Relaxed structures: TiB2

In TiB2, one Ti atom in 8 was replaced by Cd, In or Bi. All runs used one cell of 24 atoms, in which the atoms and the lattice relaxed.

TiB2 (P6/mmm), relaxed in rMS-RPBEl (VASP):
{"group": "P6/mmm", "cell": {"a": 3.038, "c": 3.239}, "sites": [["B", "2d", "1/3", "2/3", 0.5], ["Ti", "1a", 0, 0, 0]]}

TiB2 (P6/mmm), relaxed in HSE12s (our DFT code):
{"group": "P6/mmm", "cell": {"a": 3.008, "c": 3.195}, "sites": [["B", "2d", "1/3", "2/3", 0.5], ["Ti", "1a", 0, 0, 0]]}

Cd substituting for Ti in TiB2 (P6/mmm), 1 in 8, relaxed in r2SCAN (our DFT code):
{"group": "P6/mmm", "cell": {"a": 6.074, "c": 6.637}, "sites": [["B", "4h", "1/3", "2/3", 0.2543], ["B", "12o", 0.1688, 0.3377, 0.2602], ["Cd", "1a", 0, 0, 0], ["Ti", "1b", 0, 0, 0.5], ["Ti", "3f", 0, 0.5, 0], ["Ti", "3g", 0, 0.5, 0.5]]}

Cd substituting for Ti in TiB2 (P6/mmm), 1 in 8, relaxed in PBEsol (our DFT code):
{"group": "P6/mmm", "cell": {"a": 6.058, "c": 6.551}, "sites": [["B", "4h", "1/3", "2/3", 0.2533], ["B", "12o", 0.1689, 0.3377, 0.2604], ["Cd", "1a", 0, 0, 0], ["Ti", "1b", 0, 0, 0.5], ["Ti", "3f", 0, 0.5, 0], ["Ti", "3g", 0, 0.5, 0.5]]}

Cd substituting for Ti in TiB2 (P6/mmm), 1 in 8, relaxed in rMS-RPBEl (VASP):
{"group": "P6/mmm", "cell": {"a": 6.099, "c": 6.67}, "sites": [["B", "4h", "1/3", "2/3", 0.2543], ["B", "12o", 0.1687, 0.3374, 0.2606], ["Cd", "1a", 0, 0, 0], ["Ti", "1b", 0, 0, 0.5], ["Ti", "3f", 0, 0.5, 0], ["Ti", "3g", 0, 0.5, 0.5]]}

Cd substituting for Ti in TiB2 (P6/mmm), 1 in 8, relaxed in HSE12s (our DFT code):
{"group": "P6/mmm", "cell": {"a": 6.045, "c": 6.579}, "sites": [["B", "4h", "1/3", "2/3", 0.2553], ["B", "12o", 0.1689, 0.3378, 0.2603], ["Cd", "1a", 0, 0, 0], ["Ti", "1b", 0, 0, 0.5], ["Ti", "3f", 0, 0.5, 0], ["Ti", "3g", 0, 0.5, 0.5]]}

Cd substituting for Ti in TiB2 (P6/mmm), 1 in 8, relaxed in HSE06 (our DFT code):
{"group": "P6/mmm", "cell": {"a": 6.055, "c": 6.59}, "sites": [["B", "4h", "1/3", "2/3", 0.255], ["B", "12o", 0.1689, 0.3378, 0.2603], ["Cd", "1a", 0, 0, 0], ["Ti", "1b", 0, 0, 0.5], ["Ti", "3f", 0, 0.5, 0], ["Ti", "3g", 0, 0.5, 0.5]]}

In substituting for Ti in TiB2 (P6/mmm), 1 in 8, relaxed in r2SCAN (our DFT code):
{"group": "P6/mmm", "cell": {"a": 6.068, "c": 6.65}, "sites": [["B", "4h", "1/3", "2/3", 0.2533], ["B", "12o", 0.1686, 0.3372, 0.2599], ["In", "1a", 0, 0, 0], ["Ti", "1b", 0, 0, 0.5], ["Ti", "3f", 0, 0.5, 0], ["Ti", "3g", 0, 0.5, 0.5]]}

In substituting for Ti in TiB2 (P6/mmm), 1 in 8, relaxed in PBEsol (our DFT code):
{"group": "P6/mmm", "cell": {"a": 6.053, "c": 6.572}, "sites": [["B", "4h", "1/3", "2/3", 0.2527], ["B", "12o", 0.1687, 0.3373, 0.2603], ["In", "1a", 0, 0, 0], ["Ti", "1b", 0, 0, 0.5], ["Ti", "3f", 0, 0.5, 0], ["Ti", "3g", 0, 0.5, 0.5]]}

In substituting for Ti in TiB2 (P6/mmm), 1 in 8, relaxed in rMS-RPBEl (VASP):
{"group": "P6/mmm", "cell": {"a": 6.094, "c": 6.686}, "sites": [["B", "4h", "1/3", "2/3", 0.2534], ["B", "12o", 0.1685, 0.337, 0.2604], ["In", "1a", 0, 0, 0], ["Ti", "1b", 0, 0, 0.5], ["Ti", "3f", 0, 0.5, 0], ["Ti", "3g", 0, 0.5, 0.5]]}

In substituting for Ti in TiB2 (P6/mmm), 1 in 8, relaxed in HSE12s (our DFT code):
{"group": "P6/mmm", "cell": {"a": 6.038, "c": 6.591}, "sites": [["B", "4h", "1/3", "2/3", 0.2537], ["B", "12o", 0.1687, 0.3373, 0.2598], ["In", "1a", 0, 0, 0], ["Ti", "1b", 0, 0, 0.5], ["Ti", "3f", 0, 0.5, 0], ["Ti", "3g", 0, 0.5, 0.5]]}

In substituting for Ti in TiB2 (P6/mmm), 1 in 8, relaxed in HSE06 (our DFT code):
{"group": "P6/mmm", "cell": {"a": 6.049, "c": 6.602}, "sites": [["B", "4h", "1/3", "2/3", 0.2535], ["B", "12o", 0.1687, 0.3373, 0.2599], ["In", "1a", 0, 0, 0], ["Ti", "1b", 0, 0, 0.5], ["Ti", "3f", 0, 0.5, 0], ["Ti", "3g", 0, 0.5, 0.5]]}

Bi substituting for Ti in TiB2 (P6/mmm), 1 in 8, relaxed in r2SCAN (our DFT code):
{"group": "P6/mmm", "cell": {"a": 6.119, "c": 6.792}, "sites": [["B", "4h", "1/3", "2/3", 0.2558], ["B", "12o", 0.1701, 0.3402, 0.2677], ["Bi", "1a", 0, 0, 0], ["Ti", "1b", 0, 0, 0.5], ["Ti", "3f", 0, 0.5, 0], ["Ti", "3g", 0, 0.5, 0.5]]}

Bi substituting for Ti in TiB2 (P6/mmm), 1 in 8, relaxed in PBEsol (our DFT code):
{"group": "P6/mmm", "cell": {"a": 6.106, "c": 6.703}, "sites": [["B", "4h", "1/3", "2/3", 0.2549], ["B", "12o", 0.1701, 0.3403, 0.2678], ["Bi", "1a", 0, 0, 0], ["Ti", "1b", 0, 0, 0.5], ["Ti", "3f", 0, 0.5, 0], ["Ti", "3g", 0, 0.5, 0.5]]}

Bi substituting for Ti in TiB2 (P6/mmm), 1 in 8, relaxed in rMS-RPBEl (VASP):
{"group": "P6/mmm", "cell": {"a": 6.147, "c": 6.813}, "sites": [["B", "4h", "1/3", "2/3", 0.2558], ["B", "12o", 0.17, 0.3399, 0.2675], ["Bi", "1a", 0, 0, 0], ["Ti", "1b", 0, 0, 0.5], ["Ti", "3f", 0, 0.5, 0], ["Ti", "3g", 0, 0.5, 0.5]]}

Bi substituting for Ti in TiB2 (P6/mmm), 1 in 8, relaxed in HSE12s (our DFT code):
{"group": "P6/mmm", "cell": {"a": 6.094, "c": 6.718}, "sites": [["B", "4h", "1/3", "2/3", 0.256], ["B", "12o", 0.1702, 0.3404, 0.2672], ["Bi", "1a", 0, 0, 0], ["Ti", "1b", 0, 0, 0.5], ["Ti", "3f", 0, 0.5, 0], ["Ti", "3g", 0, 0.5, 0.5]]}

Bi substituting for Ti in TiB2 (P6/mmm), 1 in 8, relaxed in HSE06 (our DFT code):
{"group": "P6/mmm", "cell": {"a": 6.107, "c": 6.727}, "sites": [["B", "4h", "1/3", "2/3", 0.2559], ["B", "12o", 0.1702, 0.3404, 0.2671], ["Bi", "1a", 0, 0, 0], ["Ti", "1b", 0, 0, 0.5], ["Ti", "3f", 0, 0.5, 0], ["Ti", "3g", 0, 0.5, 0.5]]}
